Relaxed structures from a DFT study of W on Si's site in GeSi (F-43m)

They can include metastable forms and reference structures, such as a clean host or a free molecule. Learned potentials proposed many of the starting structures, and made any amorphous part.

A periodic cell (Ge27Si26W, charge +2), relaxed in r2SCAN:
54
Lattice="-8.3202 0 8.3202 0 8.3202 8.3202 -8.3202 8.3202 0" pbc="T T T"
Ge -5.602 8.166 2.711
Ge -5.548 2.775 2.773
Ge -0.239 2.79 2.789
Ge -2.78 5.566 2.803
Si -4.169 4.163 4.151
Si -6.969 6.887 4.199
Si -9.78 9.645 4.229
Ge -5.517 5.565 5.541
Ge -5.564 11.065 5.54
Ge -2.761 2.83 5.557
Ge -8.316 8.315 5.565
Ge -2.737 8.29 5.585
Ge -8.326 13.912 5.6
Si -6.984 4.209 6.848
Si -9.714 6.914 6.921
Si -12.408 9.64 6.855
Si -6.941 9.698 6.946
Si -4.159 6.936 6.953
Si -9.684 12.492 6.963
Ge -5.531 2.78 8.071
Ge -8.325 5.546 8.314
Ge -11.068 8.314 8.32
Ge -5.55 8.315 8.323
Ge -8.304 11.096 8.332
Ge -2.804 11.074 8.303
Ge -5.541 13.841 8.309
Ge -11.047 13.909 8.325
Ge -16.34 8.568 8.627
Si -9.791 4.212 9.653
Si -12.438 6.887 9.664
Si -6.949 6.935 9.69
Si -9.689 9.697 9.695
Si -4.18 9.71 9.709
Si -12.508 12.433 9.71
Si -6.924 12.482 9.716
Si -9.629 15.334 9.768
W -14.814 10.233 10.141
Ge -5.584 5.522 11.061
Ge -8.316 8.313 11.089
Ge -2.815 8.312 11.095
Ge -11.092 11.06 11.076
Ge -8.33 13.841 11.101
Si -9.69 6.939 12.481
Si -12.492 9.698 12.465
Si -6.93 9.709 12.46
Si -15.26 12.451 12.465
Si -9.733 12.461 12.476
Si -12.497 15.197 12.463
Ge -5.548 8.307 13.825
Ge -8.336 11.072 13.836
Ge -11.102 13.853 13.857
Si -12.485 12.463 15.226
Si -9.631 9.717 15.331
Si -15.2 15.334 15.335

A periodic cell (Ge27Si26W, charge +2, atomic moments summing to 1.7 μB), relaxed in r2SCAN:
54
Lattice="-8.3202 0 8.3202 0 8.3202 8.3202 -8.3202 8.3202 0" pbc="T T T"
Ge -5.539 2.793 2.776
Ge -0.068 2.842 2.849
Ge -8.322 5.546 2.78
Ge -11.092 8.322 2.783
Ge -5.53 8.296 2.782
Si -4.156 4.158 4.159
Si -6.936 6.921 4.156
Si -9.724 9.697 4.179
Ge -2.771 2.783 5.547
Ge -5.546 5.578 5.533
Ge -13.857 8.322 5.548
Ge -8.323 8.322 5.544
Ge -8.316 2.778 5.553
Si -6.932 4.174 6.909
Si -9.705 6.914 6.928
Si -4.158 6.92 6.936
Si -12.458 9.697 6.913
Si -6.938 9.686 6.928
Si -9.705 12.479 6.934
Ge -5.468 2.841 8.248
Ge -11.083 2.781 8.319
Ge -13.858 5.546 8.314
Ge -8.316 5.56 8.315
Ge -2.762 5.573 8.328
Ge -11.09 8.319 8.309
Ge -5.545 8.341 8.323
Ge -0.024 8.278 8.298
Ge -8.323 11.111 8.315
Si -9.724 4.175 9.702
Si -12.48 6.92 9.699
Si -6.929 6.916 9.707
Si -9.71 9.683 9.698
Si -4.15 9.688 9.713
W -15.263 9.795 9.695
Si -12.457 12.494 9.716
Si -6.931 12.462 9.706
Si -9.705 15.24 9.718
Ge -11.099 5.579 11.089
Ge -5.543 5.558 11.097
Ge -8.314 8.339 11.091
Ge -11.094 11.097 11.094
Si -9.7 6.922 12.482
Si -12.474 9.671 12.482
Si -6.922 9.687 12.485
Si -15.246 12.496 12.503
Si -9.703 12.451 12.481
Si -12.477 15.239 12.482
Ge -8.312 5.573 13.88
Ge -11.094 8.325 13.865
Ge -13.864 11.097 13.86
Ge -11.092 13.865 13.865
Si -9.712 9.672 15.246
Si -12.478 12.451 15.253
Si -15.241 15.241 15.254

A periodic cell (Ge27Si26W, atomic moments summing to 1.7 μB), relaxed in r2SCAN:
54
Lattice="-8.3202 0 8.3202 0 8.3202 8.3202 -8.3202 8.3202 0" pbc="T T T"
Ge -0.068 2.847 2.843
Ge -5.537 8.294 2.776
Si -4.161 4.164 4.154
Si -6.935 6.932 4.158
Si -9.719 9.693 4.176
Ge -2.771 2.779 5.546
Ge -5.545 5.56 5.529
Ge -8.313 8.313 5.549
Ge -2.773 8.296 5.544
Ge -5.538 11.079 5.542
Si -6.937 4.185 6.904
Si -9.701 6.93 6.931
Si -4.162 6.932 6.937
Si -12.461 9.692 6.919
Si -6.931 9.709 6.933
Si -9.7 12.483 6.938
Ge -5.472 2.845 8.253
Ge -8.315 5.545 8.319
Ge -11.083 8.312 8.32
Ge -5.546 8.318 8.321
Ge -8.316 11.091 8.321
Ge -2.768 11.078 8.314
Ge -11.077 13.879 8.322
Ge -8.333 16.602 8.307
Si -9.733 4.186 9.694
Si -12.477 6.933 9.695
Si -6.931 6.935 9.707
Si -9.703 9.709 9.706
Si -4.158 9.709 9.707
W -15.261 9.8 9.698
Si -12.451 12.503 9.722
Si -6.93 12.484 9.706
Si -9.708 15.249 9.72
Ge -11.108 5.562 11.09
Ge -8.317 8.318 11.093
Ge -2.777 8.315 11.093
Ge -11.091 11.079 11.101
Ge -5.547 11.09 11.092
Ge -13.865 13.868 11.094
Ge -8.32 13.857 11.099
Si -9.701 6.931 12.476
Si -12.469 9.684 12.486
Si -6.93 9.708 12.48
Si -15.24 12.504 12.507
Si -9.704 12.472 12.485
Si -12.478 15.253 12.482
Ge -8.321 11.079 13.871
Ge -16.636 13.878 13.881
Ge -11.091 13.86 13.866
Ge -13.866 16.635 13.864
Si -9.715 9.683 15.242
Si -12.473 12.47 15.249
Si -15.24 15.249 15.252
Ge -13.857 13.854 16.634

A periodic cell (Ge27Si26W, charge -2), relaxed in r2SCAN:
54
Lattice="-8.3202 0 8.3202 0 8.3202 8.3202 -8.3202 8.3202 0" pbc="T T T"
Ge -5.55 2.79 2.782
Ge -2.772 5.542 2.77
Ge -8.328 5.568 2.785
Ge -11.081 8.327 2.779
Ge -5.519 8.299 2.818
Si -9.691 9.742 4.142
Si -4.152 4.169 4.18
Si -6.914 6.931 4.184
Ge -8.325 8.326 5.532
Ge -8.312 13.858 5.548
Ge -8.328 2.787 5.57
Ge -5.562 5.537 5.564
Ge -11.099 5.558 5.551
Ge -13.872 8.325 5.567
Ge -2.772 8.324 5.563
Ge -11.099 11.052 5.553
Si -4.161 6.934 6.941
Si -9.715 6.967 6.936
Si -6.941 9.726 6.924
Si -9.726 12.487 6.927
Si -6.928 4.179 6.957
Si -12.509 9.741 6.958
Ge -11.082 2.789 8.325
Ge -13.867 5.571 8.32
Ge -8.332 5.571 8.319
Ge -11.118 8.326 8.325
Ge -5.546 8.341 8.321
Ge -0.025 8.306 8.306
Ge -8.328 11.109 8.323
Ge -11.104 13.857 8.344
Ge -5.592 2.781 8.359
Si -9.695 4.182 9.724
Si -12.472 6.936 9.737
Si -6.939 6.959 9.712
W -15.253 9.671 9.719
Si -9.727 9.726 9.709
Si -4.151 9.728 9.715
Si -12.507 12.495 9.705
Si -6.938 12.508 9.711
Si -9.725 15.256 9.693
Ge -8.292 2.786 11.06
Ge -5.547 5.57 11.105
Ge -8.333 8.339 11.104
Ge -11.117 11.104 11.103
Si -9.713 6.937 12.492
Si -12.472 9.69 12.5
Si -6.937 9.727 12.499
Si -15.269 12.499 12.466
Si -9.709 12.49 12.482
Si -12.483 15.284 12.486
Ge -13.87 11.105 13.853
Si -15.281 15.257 15.245
Si -9.714 9.697 15.259
Si -12.49 12.492 15.261

A periodic cell (Ge27Si26W, charge -2, atomic moments summing to 1.5 μB), relaxed in r2SCAN:
54
Lattice="-8.3202 0 8.3202 0 8.3202 8.3202 -8.3202 8.3202 0" pbc="T T T"
Ge -5.545 2.781 2.772
Ge -2.764 5.525 2.762
Ge -8.318 5.578 2.775
Ge -11.071 8.332 2.777
Ge -5.441 8.255 2.892
Si -9.668 9.76 4.123
Si -4.149 4.166 4.168
Si -6.908 6.926 4.196
Ge -11.093 5.554 5.545
Ge -8.324 8.33 5.527
Ge -11.092 11.053 5.545
Ge -8.323 2.776 5.556
Ge -5.553 5.52 5.561
Ge -13.858 8.33 5.562
Si -4.157 6.933 6.924
Si -9.712 6.966 6.928
Si -6.933 9.719 6.924
Si -9.715 12.488 6.92
Si -6.925 4.153 6.952
Si -12.517 9.76 6.966
Ge -11.074 2.777 8.318
Ge -8.334 5.549 8.302
Ge -13.864 5.578 8.318
Ge -11.113 8.332 8.313
Ge -5.545 8.323 8.316
Ge -8.318 11.107 8.317
Ge -11.094 13.86 8.328
Ge -5.637 2.77 8.403
Si -9.683 4.158 9.716
Si -12.451 6.933 9.73
Si -6.936 6.934 9.703
W -15.227 9.532 9.732
Si -9.713 9.72 9.702
Si -4.15 9.717 9.704
Si -12.5 12.485 9.691
Si -6.93 12.508 9.707
Si -9.718 15.268 9.684
Ge -8.231 2.772 11.004
Ge -8.324 8.323 11.093
Ge -11.108 11.1 11.089
Ge -13.852 13.875 11.104
Si -9.714 6.932 12.481
Si -12.457 9.703 12.501
Si -6.932 9.716 12.485
Si -15.259 12.481 12.458
Si -9.703 12.49 12.471
Si -12.472 15.285 12.482
Ge -11.095 8.327 13.864
Ge -13.864 11.1 13.853
Ge -16.63 13.853 13.855
Si -9.728 9.698 15.226
Si -15.273 15.261 15.229
Si -12.482 12.49 15.26
Ge -8.386 8.313 16.554

A periodic cell (Ge27Si26W, charge -1, atomic moments summing to 0.9 μB), relaxed in r2SCAN:
54
Lattice="-8.3202 0 8.3202 0 8.3202 8.3202 -8.3202 8.3202 0" pbc="T T T"
Ge -2.771 2.773 0.003
Ge -5.555 2.786 2.782
Ge -8.33 5.56 2.785
Ge -2.791 5.555 2.774
Ge -11.087 8.331 2.781
Ge -5.54 8.29 2.827
Si -4.164 4.17 4.175
Si -6.934 6.927 4.191
Si -9.702 9.739 4.154
Ge -8.328 8.332 5.542
Ge -8.315 13.862 5.545
Ge -5.547 0.012 5.56
Ge -5.563 5.537 5.566
Ge -11.097 5.555 5.552
Ge -2.78 8.306 5.555
Ge -11.097 11.078 5.551
Si -6.956 4.176 6.945
Si -4.166 6.931 6.944
Si -9.717 6.962 6.937
Si -12.493 9.739 6.947
Si -6.938 9.721 6.933
Si -9.713 12.489 6.933
Ge -5.556 2.825 8.334
Ge -13.862 5.56 8.324
Ge -8.338 5.567 8.324
Ge -11.11 8.331 8.324
Ge -5.549 8.331 8.325
Ge -0.013 8.289 8.277
Ge -8.322 11.107 8.326
Ge -11.086 13.872 8.336
Si -9.724 4.188 9.714
Si -12.479 6.948 9.724
Si -6.939 6.949 9.713
W -15.263 9.707 9.713
Si -9.717 9.723 9.71
Si -4.162 9.722 9.717
Si -12.478 12.506 9.716
Si -6.937 12.505 9.714
Si -9.715 15.266 9.706
Ge -8.319 2.834 11.094
Ge -5.541 5.567 11.104
Ge -8.329 8.331 11.101
Ge -11.108 11.093 11.105
Si -9.711 6.934 12.485
Si -12.47 9.685 12.498
Si -6.94 9.721 12.494
Si -15.24 12.499 12.486
Si -9.713 12.484 12.485
Si -12.478 15.281 12.488
Ge -13.859 11.092 13.866
Ge -8.338 11.091 13.884
Si -15.255 15.248 15.237
Si -9.728 9.685 15.25
Si -12.481 12.487 15.261

A periodic cell (Ge27Si26W, charge -1, atomic moments summing to 2.2 μB), relaxed in r2SCAN:
54
Lattice="-8.3202 0 8.3202 0 8.3202 8.3202 -8.3202 8.3202 0" pbc="T T T"
Ge -0.026 2.804 2.789
Ge -8.313 5.567 2.776
Ge -5.473 8.309 2.849
Si -4.16 4.175 4.154
Si -6.909 6.944 4.168
Si -9.707 9.707 4.164
Ge -2.773 2.774 5.545
Ge -5.551 5.552 5.535
Ge -8.316 8.313 5.547
Ge -8.319 2.766 5.551
Si -6.922 4.166 6.915
Si -9.698 6.929 6.939
Si -4.154 6.933 6.924
Si -12.474 9.706 6.928
Si -6.931 9.709 6.934
Si -9.703 12.493 6.934
Ge -5.528 2.806 8.287
Ge -8.316 5.521 8.318
Ge -13.862 5.566 8.32
Ge -11.092 8.313 8.321
Ge -5.544 8.31 8.319
Ge -8.318 11.096 8.322
Ge -11.083 13.877 8.329
Si -9.718 4.164 9.71
Si -12.473 6.944 9.726
Si -6.933 6.924 9.705
W -15.242 9.684 9.712
Si -9.706 9.71 9.708
Si -4.157 9.71 9.703
Si -12.469 12.483 9.7
Si -6.931 12.497 9.706
Si -9.704 15.268 9.695
Ge -11.1 5.553 11.081
Ge -8.319 8.312 11.093
Ge -11.095 11.09 11.097
Ge -5.546 11.094 11.09
Ge -13.866 13.848 11.093
Ge -11.091 16.636 11.093
Si -9.714 6.934 12.482
Si -12.455 9.702 12.505
Si -6.932 9.709 12.479
Si -15.261 12.483 12.491
Si -9.695 12.483 12.474
Si -12.481 15.249 12.475
Ge -11.094 8.322 13.865
Ge -13.863 11.089 13.864
Ge -16.631 13.877 13.872
Ge -11.09 13.86 13.867
Ge -13.865 16.634 13.865
Si -9.727 9.7 15.226
Si -12.483 12.482 15.261
Si -15.265 15.266 15.25
Ge -8.376 8.33 16.578
Ge -11.083 11.085 16.634

A periodic cell (Ge27Si26W, charge +1, atomic moments summing to 1.1 μB), relaxed in r2SCAN:
54
Lattice="-8.3202 0 8.3202 0 8.3202 8.3202 -8.3202 8.3202 0" pbc="T T T"
Ge -2.779 0.013 2.781
Ge -5.542 2.802 2.783
Ge -0.054 2.832 2.838
Ge -8.316 5.553 2.792
Ge -5.531 8.273 2.786
Si -4.152 4.174 4.17
Si -6.933 6.927 4.182
Si -9.723 9.704 4.185
Ge -5.534 0.012 5.546
Ge -8.312 2.79 5.566
Ge -11.091 5.548 5.55
Ge -5.536 5.571 5.556
Ge -8.319 8.329 5.559
Ge -2.769 8.308 5.551
Ge -11.088 11.11 5.559
Si -6.925 4.186 6.934
Si -9.704 6.929 6.937
Si -12.459 9.706 6.929
Si -6.929 9.706 6.939
Si -9.694 12.492 6.941
Si -4.154 6.937 6.954
Ge -11.08 2.779 8.319
Ge -5.473 2.839 8.292
Ge -13.847 5.552 8.317
Ge -8.316 5.564 8.327
Ge -11.078 8.329 8.322
Ge -5.539 8.341 8.334
Ge -0.014 8.292 8.301
Ge -8.313 11.111 8.329
Ge -11.074 13.887 8.334
Si -9.719 4.183 9.706
Si -12.459 6.926 9.703
Si -6.925 6.938 9.714
Si -9.698 9.706 9.714
Si -4.153 9.721 9.72
W -15.255 9.772 9.709
Si -12.443 12.506 9.734
Si -6.926 12.492 9.71
Si -9.705 15.252 9.734
Ge -11.087 5.572 11.104
Ge -5.542 5.558 11.1
Ge -8.303 8.339 11.103
Ge -11.088 11.091 11.113
Si -9.687 6.938 12.486
Si -12.469 9.668 12.484
Si -6.922 9.719 12.494
Si -15.23 12.491 12.504
Si -9.7 12.472 12.49
Si -12.475 15.248 12.485
Ge -13.848 11.083 13.864
Ge -16.623 13.88 13.873
Si -9.713 9.691 15.24
Si -15.229 15.246 15.246
Si -12.473 12.465 15.254

A periodic cell (Ge27Si26W, charge +1, atomic moments summing to 2.3 μB), relaxed in r2SCAN:
54
Lattice="-8.3202 0 8.3202 0 8.3202 8.3202 -8.3202 8.3202 0" pbc="T T T"
Ge -5.545 2.779 2.772
Ge -8.321 5.541 2.779
Ge -11.095 8.32 2.777
Ge -5.535 8.296 2.779
Ge -0.073 2.845 2.851
Si -4.161 4.16 4.154
Si -6.938 6.928 4.157
Si -9.725 9.694 4.181
Ge -2.772 2.785 5.547
Ge -5.545 5.571 5.53
Ge -13.863 8.319 5.544
Ge -8.321 8.318 5.548
Ge -2.772 8.309 5.543
Ge -8.318 2.77 5.551
Si -6.933 4.18 6.906
Si -9.704 6.923 6.932
Si -4.159 6.926 6.936
Si -12.457 9.691 6.913
Si -6.933 9.696 6.931
Si -9.7 12.479 6.939
Ge -5.463 2.844 8.245
Ge -11.085 2.769 8.315
Ge -8.316 5.552 8.316
Ge -2.759 5.566 8.325
Ge -11.087 8.317 8.316
Ge -5.546 8.327 8.323
Ge -8.317 11.098 8.32
Ge -8.337 16.602 8.303
Si -9.728 4.179 9.698
Si -12.479 6.927 9.697
Si -6.931 6.923 9.707
Si -9.707 9.697 9.704
Si -4.154 9.698 9.709
W -15.261 9.806 9.696
Si -12.453 12.498 9.72
Si -6.93 12.474 9.706
Si -9.707 15.245 9.72
Ge -11.104 5.57 11.089
Ge -5.544 5.552 11.097
Ge -8.316 8.326 11.091
Ge -11.092 11.088 11.1
Si -9.699 6.924 12.478
Si -12.472 9.677 12.484
Si -6.929 9.697 12.482
Si -15.243 12.498 12.507
Si -9.705 12.464 12.484
Si -12.477 15.248 12.482
Ge -13.86 11.086 13.862
Ge -16.634 13.885 13.882
Ge -11.092 13.865 13.866
Si -9.712 9.678 15.243
Si -12.474 12.461 15.25
Si -15.241 15.245 15.253
Ge -13.857 13.86 16.633

A periodic cell (Ge27Si26W, charge -2), relaxed in r2SCAN:
54
Lattice="-8.3202 0 8.3202 0 8.3202 8.3202 -8.3202 8.3202 0" pbc="T T T"
Ge -8.275 5.563 2.735
Ge -11.021 8.309 2.743
Si -6.841 6.992 4.042
Si -4.082 4.083 4.126
Si -9.613 9.739 4.066
Ge -5.333 5.619 5.424
Ge -8.281 8.3 5.464
Ge -11.168 10.95 5.619
Ge -8.353 13.802 5.582
Si -9.695 6.942 6.873
Si -4.055 6.929 6.943
Si -6.904 9.673 6.893
Si -9.769 12.426 6.943
Si -12.847 9.559 7.229
Ge -5.025 3.698 7.401
Si -7.483 3.494 7.529
Ge -8.403 5.554 8.327
Ge -11.082 8.284 8.291
Ge -5.527 8.274 8.295
Ge -8.305 11.054 8.293
Ge -16.326 8.532 8.402
Ge -11.116 13.797 8.411
W -14.504 10.486 9.005
Si -9.579 15.34 9.637
Si -12.481 6.927 9.709
Si -6.917 6.878 9.695
Si -9.691 9.668 9.684
Si -4.128 9.672 9.675
Si -6.906 12.463 9.67
Si -9.71 4.125 9.757
Si -12.734 12.223 9.847
Ge -13.914 8.532 10.802
Ge -16.443 11.004 10.887
Ge -11.107 5.537 11.066
Ge -8.311 8.274 11.081
Ge -11.05 11.054 11.094
Ge -5.528 11.056 11.062
Ge -13.884 13.85 11.165
Si -12.467 9.628 12.424
Si -9.681 12.503 12.439
Si -12.447 15.263 12.445
Si -9.707 6.889 12.49
Si -6.913 9.668 12.469
Si -15.316 12.44 12.48
Ge -13.838 11.057 13.81
Ge -8.357 11.06 13.793
Ge -11.088 13.847 13.838
Ge -13.878 16.556 13.845
Ge -11.051 8.336 13.859
Si -12.459 12.434 15.229
Si -15.305 15.228 15.247
Si -9.639 9.608 15.269
Ge -11.04 11.056 16.607
Ge -13.839 13.854 16.596

A periodic cell (Ge64Si63W, atomic moments summing to 1.7 μB), relaxed in r2SCAN:
128
Lattice="-11.0936 0 11.0936 0 11.0936 11.0936 -11.0936 11.0936 0" pbc="T T T"
Ge -2.776 2.776 0.003
Ge -2.772 0 2.773
Ge -5.55 2.776 2.774
Ge -0.039 2.816 2.814
Ge -8.319 5.547 2.775
Ge -2.786 5.56 2.772
Ge -5.539 8.315 2.777
Ge -8.275 11.049 2.819
Si -4.159 4.159 4.158
Si -6.931 6.931 4.162
Si -9.712 9.691 4.176
Si -12.497 12.483 4.174
Ge -8.319 2.775 5.543
Ge -5.544 5.544 5.548
Ge -13.865 8.32 5.545
Ge -2.771 8.316 5.545
Ge -11.096 11.097 5.545
Ge -2.784 2.776 5.558
Ge -8.315 8.316 5.554
Ge -5.541 11.095 5.552
Ge -8.324 13.869 5.551
Si -6.934 4.16 6.933
Si -9.71 6.938 6.929
Si -4.16 6.933 6.933
Si -12.478 9.708 6.931
Si -6.93 9.707 6.936
Si -15.253 12.474 6.934
Si -9.712 12.482 6.934
Si -12.479 15.255 6.934
Ge -8.319 0.002 8.321
Ge -11.09 2.776 8.318
Ge -5.536 2.776 8.309
Ge -13.867 5.547 8.321
Ge -2.775 5.545 8.32
Ge -8.321 5.559 8.307
Ge -16.641 8.32 8.322
Ge -11.094 8.322 8.32
Ge -5.548 8.316 8.323
Ge -0.001 8.315 8.313
Ge -13.866 11.091 8.321
Ge -8.322 11.095 8.318
Ge -11.096 13.87 8.323
Ge -5.548 13.867 8.321
Ge -8.317 16.64 8.321
Si -9.706 4.177 9.691
Si -12.48 6.935 9.707
Si -6.936 6.932 9.71
Si -15.256 9.708 9.708
Si -9.705 9.707 9.706
Si -4.16 9.707 9.704
Si -18.011 12.483 9.69
Si -12.479 12.478 9.707
Si -6.931 12.476 9.707
Si -15.254 15.254 9.708
Si -9.705 15.254 9.708
Si -12.481 18.027 9.705
Ge -8.279 2.815 11.055
Ge -11.096 5.547 11.092
Ge -5.536 5.559 11.096
Ge -13.867 8.323 11.092
Ge -8.322 8.32 11.096
Ge -2.78 8.314 11.091
Ge -16.642 11.097 11.092
Ge -11.092 11.092 11.094
Ge -5.542 11.095 11.096
Ge -0.039 11.057 11.053
Ge -13.864 13.87 11.091
Ge -8.318 13.865 11.092
Ge -11.097 16.639 11.091
Ge -5.547 16.639 11.092
Ge -8.321 19.411 11.094
Si -12.496 4.177 12.481
Si -15.257 6.937 12.475
Si -9.707 6.929 12.479
Si -18.011 9.691 12.475
Si -12.48 9.707 12.481
Si -6.933 9.709 12.479
W -20.797 12.476 12.486
Si -15.252 12.482 12.474
Si -9.707 12.481 12.48
Si -4.159 12.483 12.485
Si -18.011 15.27 12.481
Si -12.479 15.254 12.483
Si -6.935 15.254 12.479
Si -15.25 18.031 12.486
Si -9.708 18.022 12.479
Si -12.493 20.786 12.482
Ge -8.319 5.548 13.868
Ge -11.091 8.32 13.864
Ge -5.547 8.323 13.868
Ge -13.869 11.095 13.865
Ge -8.321 11.094 13.866
Ge -16.636 13.869 13.862
Ge -11.095 13.865 13.87
Ge -13.867 16.64 13.87
Ge -11.093 19.411 13.865
Si -12.477 6.933 15.25
Si -15.251 9.707 15.256
Si -9.708 9.708 15.254
Si -18.012 12.491 15.268
Si -12.481 12.476 15.255
Si -6.933 12.478 15.253
Si -20.799 15.271 15.269
Si -15.254 15.252 15.254
Si -9.707 15.254 15.252
Si -18.026 18.028 15.254
Si -12.478 18.026 15.253
Si -15.251 20.801 15.252
Ge -8.319 8.323 16.64
Ge -11.091 11.095 16.644
Ge -13.866 13.867 16.64
Ge -16.64 16.641 16.64
Ge -11.095 16.639 16.64
Ge -16.64 22.184 16.64
Ge -11.091 5.559 16.652
Si -12.482 9.707 18.026
Si -15.253 12.483 18.026
Si -9.702 12.483 18.027
Si -18.026 15.253 18.026
Si -12.48 15.252 18.027
Si -20.794 18.031 18.03
Si -15.253 18.028 18.027
Si -18.027 20.801 18.029
Ge -13.873 11.096 19.407
Si -12.494 12.49 20.786
Si -15.253 15.252 20.799
Si -18.027 18.027 20.802
Si -20.796 20.786 20.787

A periodic cell (Ge64Si63W, charge -1, atomic moments summing to 0.9 μB), relaxed in r2SCAN:
128
Lattice="-11.0936 0 11.0936 0 11.0936 11.0936 -11.0936 11.0936 0" pbc="T T T"
Ge -8.319 8.326 0.006
Ge -2.769 0.001 2.769
Ge -0.014 2.8 2.802
Ge -2.786 5.549 2.768
Ge -8.32 5.55 2.777
Ge -8.312 11.059 2.804
Si -4.163 4.159 4.162
Si -6.93 6.937 4.163
Si -9.711 9.691 4.175
Si -12.496 12.489 4.171
Ge -2.769 8.316 5.546
Ge -11.096 11.097 5.543
Ge -8.322 2.772 5.55
Ge -2.788 2.767 5.556
Ge -5.549 5.545 5.55
Ge -8.328 8.309 5.558
Si -6.933 4.157 6.939
Si -9.712 6.927 6.937
Si -4.159 6.932 6.934
Si -12.478 9.709 6.929
Si -6.929 9.702 6.928
Si -15.254 12.474 6.934
Si -9.705 12.479 6.93
Si -12.482 15.251 6.929
Ge -13.866 5.545 8.321
Ge -8.329 5.546 8.319
Ge -11.097 8.32 8.321
Ge -5.551 8.314 8.322
Ge -19.412 11.096 8.328
Ge -13.868 11.087 8.322
Ge -8.318 11.089 8.315
Ge -2.784 11.098 8.317
Ge -16.627 13.86 8.312
Ge -11.094 13.866 8.317
Ge -5.547 13.867 8.32
Ge -13.865 16.639 8.32
Si -9.716 4.164 9.7
Si -12.478 6.929 9.711
Si -6.934 6.924 9.709
Si -15.261 9.709 9.711
Si -9.704 9.704 9.705
Si -4.162 9.701 9.704
Si -18.012 12.491 9.699
Si -12.481 12.479 9.705
Si -6.934 12.476 9.705
Si -15.253 15.253 9.705
Si -9.706 15.252 9.706
Si -12.482 18.033 9.704
Ge -8.311 2.798 11.067
Ge -11.101 5.539 11.099
Ge -13.868 8.32 11.09
Ge -8.322 8.314 11.094
Ge -2.786 8.311 11.099
Ge -16.644 11.095 11.097
Ge -11.096 11.089 11.092
Ge -5.547 11.091 11.092
Ge -13.866 13.868 11.094
Ge -8.319 13.865 11.094
Ge -2.772 13.864 11.092
Ge -16.632 16.642 11.1
Ge -11.096 16.642 11.088
Ge -11.098 22.157 11.07
Si -12.494 4.162 12.491
Si -15.253 6.93 12.478
Si -9.707 6.924 12.481
Si -18.014 9.697 12.493
Si -12.483 9.703 12.482
Si -6.933 9.703 12.479
W -20.799 12.484 12.487
Si -15.252 12.479 12.481
Si -9.707 12.476 12.48
Si -4.161 12.479 12.479
Si -18.015 15.254 12.47
Si -12.477 15.254 12.48
Si -6.935 15.255 12.481
Si -15.255 18.023 12.482
Si -9.708 18.026 12.477
Si -12.492 20.79 12.468
Ge -16.627 8.311 13.862
Ge -11.094 8.314 13.866
Ge -13.869 11.091 13.871
Ge -8.319 11.09 13.869
Ge -16.641 13.864 13.868
Ge -11.094 13.864 13.869
Ge -5.549 13.866 13.866
Ge -19.408 16.632 13.864
Ge -13.868 16.638 13.87
Ge -16.638 19.414 13.871
Ge -11.094 19.417 13.861
Si -18.03 18.024 15.249
Si -12.475 18.028 15.247
Si -15.244 20.803 15.249
Si -12.481 6.924 15.251
Si -15.254 9.702 15.258
Si -9.708 9.702 15.255
Si -18.017 12.467 15.258
Si -12.48 12.476 15.257
Si -6.934 12.479 15.256
Si -15.257 15.249 15.252
Si -20.795 15.259 15.261
Si -9.707 15.253 15.255
Ge -16.632 11.1 16.646
Ge -11.093 11.09 16.644
Ge -19.41 13.862 16.635
Ge -13.868 13.867 16.641
Ge -22.181 16.64 16.643
Ge -16.644 16.638 16.639
Ge -11.1 16.637 16.641
Ge -19.409 19.413 16.642
Ge -13.865 19.41 16.64
Ge -16.639 22.18 16.639
Si -12.483 9.705 18.032
Si -15.253 12.478 18.028
Si -9.708 12.477 18.032
Si -18.03 15.247 18.024
Si -12.479 15.246 18.031
Si -20.797 18.022 18.023
Si -15.255 18.023 18.026
Si -18.029 20.805 18.033
Ge -11.1 13.86 19.419
Ge -19.41 16.639 19.414
Ge -22.178 19.405 19.404
Ge -16.643 19.411 19.415
Si -12.489 12.464 20.798
Si -15.25 15.248 20.801
Si -18.032 18.029 20.807
Si -20.798 20.787 20.79
Ge -16.64 16.637 22.183

A periodic cell (Ge27Si26W, net moment 2 μB), relaxed in HSE06:
54
Lattice="-8.3202 0 8.3202 0 8.3202 8.3202 -8.3202 8.3202 0" pbc="T T T"
Ge -8.318 5.538 2.779
Ge -5.541 8.298 2.771
Ge -0.074 2.847 2.851
Si -4.16 4.166 4.157
Si -6.93 6.936 4.155
Si -9.719 9.684 4.175
Ge -5.551 5.555 5.535
Ge -2.772 8.307 5.545
Ge -11.09 11.091 5.546
Ge -5.536 11.076 5.542
Ge -8.31 8.309 5.551
Si -6.942 4.181 6.911
Si -9.703 6.933 6.931
Si -4.158 6.931 6.933
Si -12.462 9.684 6.918
Si -6.93 9.71 6.933
Si -9.702 12.486 6.936
Ge -5.464 2.846 8.246
Ge -8.314 5.55 8.32
Ge -11.083 8.311 8.325
Ge -5.542 8.316 8.317
Ge -8.316 11.091 8.321
Ge -2.768 11.078 8.312
Ge -11.081 13.875 8.328
Ge -8.329 16.605 8.311
Si -9.726 4.182 9.69
Si -12.48 6.935 9.701
Si -6.931 6.942 9.706
Si -9.703 9.711 9.707
Si -4.159 9.711 9.705
W -15.262 9.82 9.696
Si -12.456 12.501 9.727
Si -6.931 12.486 9.706
Si -9.704 15.252 9.718
Ge -11.103 5.556 11.086
Ge -5.546 5.552 11.093
Ge -8.319 8.317 11.095
Ge -2.78 8.312 11.089
Ge -11.093 11.076 11.103
Ge -5.545 11.092 11.091
Si -9.704 6.932 12.479
Si -12.476 9.68 12.48
Si -6.931 9.711 12.479
Si -15.235 12.501 12.502
Si -9.703 12.472 12.481
Si -12.476 15.252 12.483
Ge -5.55 8.312 13.86
Ge -8.323 11.077 13.872
Ge -16.631 13.874 13.876
Ge -11.089 13.855 13.867
Si -9.709 9.682 15.248
Si -12.477 12.473 15.252
Si -15.245 15.252 15.254
Ge -13.86 13.858 16.637
